Crystal record: NaLiNi4O6 (P-3m1)

NaLiNi4O6 was modelled from NaTi2O3 (P-3m1) by making a 1 + 1 superlattice of Na and Li (0001) planes (on the ordered crystal's own axes), then replacing Ti by Ni.

Structure relaxed by PBE in the program VASP. Also run on that structure: r2SCAN (GPAW) and LDA (Quantum ESPRESSO). Relaxed separately: the machine-learned potential MACE-MPA-0.

Computing times, on virtual CPUs of a shared server
Method | k-points | One run
PBE (VASP) | 12×12×2 | not given
LDA (Quantum ESPRESSO) | 12×12×2 | 8.4 min on 12 CPUs
r2SCAN (GPAW) | 12×12×2 | not given
MACE-MPA-0 | n/a | under 1 s on 1 CPU
One run is the wall time to compute the 12-atom cell from scratch, at fixed geometry with those k-points, plus any analysis of its bands, orbitals and charges, which differs between methods.

The density of states is a broadened average over interpolated bands, and can be 20% or more from the value at the Fermi level itself. PBE often misses the gap of magnetic compounds like this one. The spins were started parallel, and another order may lie lower.

data_NaLiNi4O6
_symmetry_space_group_name_H-M 'P-3m1'
_symmetry_Int_Tables_number 164
_cell_length_a 2.95
_cell_length_b 2.95
_cell_length_c 14.864
_cell_angle_alpha 90
_cell_angle_beta 90
_cell_angle_gamma 120
loop_
_atom_site_label
_atom_site_fract_x
_atom_site_fract_y
_atom_site_fract_z
O1 0.3333 0.6667 0.0882
O2 0.6667 0.3333 0.3907
O3 0 0 0.2398
Li1 0 0 0
Na1 0 0 0.5
Ni1 0.6667 0.3333 0.1556
Ni2 0.3333 0.6667 0.324

At 0 K, MACE-MPA-0 finds no imaginary vibration in a supercell of 48 atoms.

Property | Method and value
Formation energy (eV/atom) | PBE gives −1.014
Spin moment per atom (μB) | PBE gives 0.50, r2SCAN gives 0.50, LDA gives 0.24
Volume per atom (Å³) | PBE gives 9.33, MACE-MPA-0 gives 9.62
Bulk modulus (GPa) | MACE-MPA-0 gives 135
Density of states within 0.4 eV of E_F (states/eV per atom) | PBE gives 0.42, r2SCAN gives 0.37, LDA gives 0.78

It has no band gap in PBE, and the states at the Fermi level are mainly Ni d and O p.